Relaxed structures: YH3O3

In YH3O3, one Y atom in 4 was replaced by Sr or Ba. All runs used one cell of 28 atoms, in which the atoms and the lattice relaxed.

YH3O3 (P63/m), relaxed in r2SCAN (VASP):
{"group": "P6_3/m", "cell": {"a": 6.268, "c": 3.53}, "sites": [["H", "6h", 0.1366, 0.2761, 0.75], ["O", "6h", 0.0844, 0.6894, 0.75], ["Y", "2c", "1/3", "2/3", 0.25]]}

Sr substituting for Y in YH3O3 (P63/m), 1 in 4, spin-polarized, relaxed in r2SCAN (VASP):
{"group": "P-6", "cell": {"a": 6.349, "c": 7.175}, "sites": [["H", "3j", 0.5046, 0.0524, 0], ["H", "3k", 0.5206, 0.0451, 0.5], ["H", "6l", 0.396, 0.1902, 0.2531], ["O", "3j", 0.0585, 0.6255, 0], ["O", "3k", 0.0679, 0.649, 0.5], ["O", "6l", 0.281, 0.0192, 0.2706], ["Sr", "1a", 0, 0, 0], ["Y", "1b", 0, 0, 0.5], ["Y", "2h", "1/3", "2/3", 0.2512]]}

Ba substituting for Y in YH3O3 (P63/m), 1 in 4, spin-polarized, relaxed in r2SCAN (VASP):
{"group": "P-6", "cell": {"a": 6.399, "c": 7.348}, "sites": [["Ba", "1a", 0, 0, 0], ["H", "3j", 0.501, 0.0572, 0], ["H", "3k", 0.5176, 0.0399, 0.5], ["H", "6l", 0.4001, 0.187, 0.2625], ["O", "3j", 0.0603, 0.6138, 0], ["O", "3k", 0.0705, 0.6501, 0.5], ["O", "6l", 0.2834, 0.018, 0.2803], ["Y", "1b", 0, 0, 0.5], ["Y", "2h", "1/3", "2/3", 0.2529]]}

Ba substituting for Y in YH3O3 (P63/m), 1 in 4, spin-polarized, relaxed in PBEsol (Quantum ESPRESSO):
{"group": "P-6", "cell": {"a": 6.375, "c": 7.266}, "sites": [["Ba", "1a", 0, 0, 0], ["H", "3j", 0.4969, 0.0561, 0], ["H", "3k", 0.5073, 0.0356, 0.5], ["H", "6l", 0.3988, 0.1935, 0.2652], ["O", "3j", 0.0613, 0.6156, 0], ["O", "3k", 0.0709, 0.6499, 0.5], ["O", "6l", 0.2841, 0.0188, 0.2807], ["Y", "1b", 0, 0, 0.5], ["Y", "2h", "1/3", "2/3", 0.2532]]}
